Crystal record: Zn2Si (P-3m1)

Zn2Si was derived from Zn2Ga (P-3m1) by replacing Ga by Si.

r2SCAN: meta-GGA DFT (our DFT code), gave the structure
PBEsol: plane-wave DFT (our DFT code), relaxed for itself

Computing times, on virtual CPUs of a shared AMD EPYC server
Method | k-points | One run
r2SCAN (our DFT code) | 14×14×6 | 21 s on 1 CPU
PBEsol (our DFT code) | 14×14×6 | 16 s on 1 CPU
rSCAN (VASP) | 14×14×6 | not given
HSE06 (our DFT code) | 11×11×5 | 26 s on 2 CPUs
One run is the wall time to compute the 3-atom cell from scratch, at fixed geometry with those k-points, plus any analysis of its bands, orbitals and charges, which differs between methods.

A machine-learned potential finds that this structure, once disturbed, distorts and gains at least 65 meV per atom. The plasma energy is the unscreened one, from the bands' slopes on the Fermi surface, which was sampled on a fine grid of its own, and not on the k-mesh. It is not the plasmon's energy, which is shifted by transitions between bands. Among metals that have been measured, Drude fits to optical data mostly come within 10% of such values for simple and noble metals. They are up to about 40% lower for transition metals and their compounds, and lower still for strongly correlated ones. The mean over directions is a root mean square. The product ρλ of resistivity and mean free path follows from the Fermi surface alone, which was sampled on a fine grid of its own, and not on the k-mesh. It assumes one mean free path λ for all electrons, and gives neither ρ nor λ by itself. The smaller it is, the less resistivity a thin film's or wire's surfaces add. As a guide to real films it is rough: among metals that have been measured, fits to resistivity against thickness match it for some, and are larger for most, at times tenfold. The mean over directions is a harmonic one.

Trigonal, P-3m1 (No. 164), with a = 2.695 Å, c = 6.879 Å
Zn 2d (1/3, 2/3, 0.334)
Si 1a (0, 0, 0)

At 0 K, PBEsol finds almost no stiffness against one strain, though PBEsol in the program VASP finds no imaginary vibration at the zone centre. In r2SCAN it is unstable against its elements.

Property | r2SCAN | PBEsol
Formation energy (eV/atom) | 0.283 | 0.177
Volume per atom (Å³) | 14.43 | 14.29
Drude plasma energy (mean over directions), in eV | 12.00 | 11.83
Resistivity times mean free path, ρλ (mean over directions), in 10⁻¹⁶ Ω m² | 5.74 | 5.63

It has no band gap in r2SCAN, and the states at the Fermi level are mainly Si p, Zn s and Zn p. It has none in HSE06 either. r2SCAN-L in the program VASP has no result, as its relaxation didn't settle in 14 steps.